Relaxed structures: Mo2C

Films of Mo2C with (001) faces were cut to different thicknesses. Each has the bulk's composition, and bare surfaces. The in-plane lattice was held at the bulk's, and all atoms relaxed.

The (001) surface of Mo2C (Pbcn), 5.2 Å film, relaxed in PBEsol (VASP):
12
Lattice="4.713 0 0 0 6.0086 0 0 0 17.3504" pbc="T T F"
Mo 1.558 2.721 7.013
Mo 0.798 5.726 7.013
C 2.509 0.797 7.157
C 4.56 3.801 7.157
Mo 3.972 1.897 8.079
Mo 3.097 4.901 8.079
Mo 1.616 1.107 9.272
Mo 0.741 4.112 9.272
C 0.153 2.207 10.194
C 2.204 5.212 10.194
Mo 3.915 0.283 10.337
Mo 3.155 3.287 10.337

The (001) surface of Mo2C (Pbcn), 10.4 Å film, relaxed in PBEsol (VASP):
24
Lattice="4.713 0 0 0 6.0086 0 0 0 22.5271" pbc="T T F"
Mo 0.981 2.04 6.794
Mo 1.376 5.044 6.794
C 2.501 0.769 7.246
C 4.569 3.773 7.246
Mo 3.473 2.329 8.251
Mo 3.597 5.333 8.251
Mo 1.182 0.764 9.091
Mo 1.174 3.769 9.091
C 4.706 2.268 9.967
C 2.363 5.272 9.967
Mo 3.563 0.738 10.836
Mo 3.507 3.743 10.836
Mo 1.206 2.266 11.691
Mo 1.15 5.27 11.691
C 2.35 0.736 12.56
C 0.007 3.741 12.56
Mo 3.539 2.24 13.436
Mo 3.531 5.244 13.436
Mo 1.116 0.675 14.276
Mo 1.24 3.68 14.276
C 0.144 2.236 15.281
C 2.212 5.24 15.281
Mo 3.337 0.965 15.733
Mo 3.732 3.969 15.733
